Hexagonal Cs6Br5Cl from first principles

Cs6Br5Cl was modelled from CsI (P63/mmc) by replacing I by Cl, then replacing 83.3% of the Cl by Br in an ordered pattern.

How was it computed?
Structure relaxed by r2SCAN in our DFT code. Also run on that structure: the hybrid HSE06 (our DFT code) and AM05 (Quantum ESPRESSO). Relaxed separately: PBEsol (our DFT code).

Computing times, on virtual CPUs of a shared AMD EPYC server
Method | k-points | One run
r2SCAN (our DFT code) | 4×4×3 | 77 s on 1 CPU
PBEsol (our DFT code) | 4×4×3 | 43 s on 1 CPU
AM05 (Quantum ESPRESSO) | 4×4×3 | not given
HSE06 (our DFT code) | 2×2×2 | 63 s on 1 CPU
One run is the wall time to compute the 12-atom cell from scratch, at fixed geometry with those k-points, plus any analysis of its bands, orbitals and charges, which differs between methods.

The formation energy's elemental references include the Br2 molecule.

Where are the atoms?
Hexagonal, P-62m (No. 189), with a = 8.664 Å, c = 8.817 Å
Br 3f (0, 0.6619, 0), 2d (1/3, 2/3, 1/2)
Cl 1b (0, 0, 1/2)
Cs 6i (0, 0.3250, 0.253)

Cs has 5 Br at 3.64 to 3.68 and 1 Cl at 3.56 Å.

What is known of its stability?
At 0 K, r2SCAN finds no imaginary vibration at the zone centre.

What does the calculation predict?
Property | Method and value
Band gap (eV) | r2SCAN gives 4.90, HSE06 gives 5.46, PBEsol gives 4.32, AM05 gives 4.42
Formation energy (eV/atom) | r2SCAN gives −2.115, PBEsol gives −1.901
Volume per atom (Å³) | r2SCAN gives 47.76, PBEsol gives 45.45
Mean static permittivity | r2SCAN gives 5.3, PBEsol gives 6.0
Bulk modulus (GPa) | PBEsol gives 13
Harmonic-mean electron mass (m_e) | r2SCAN gives 0.399, PBEsol gives 0.374
Mean electronic permittivity | r2SCAN gives 2.44, PBEsol gives 2.65
Shear modulus (GPa) | PBEsol gives 5
Debye temperature from elasticity (K) | PBEsol gives 111

In r2SCAN the gap is direct in this ordered cell; the valence edge is mainly Br p; the conduction edge is mainly Cs s.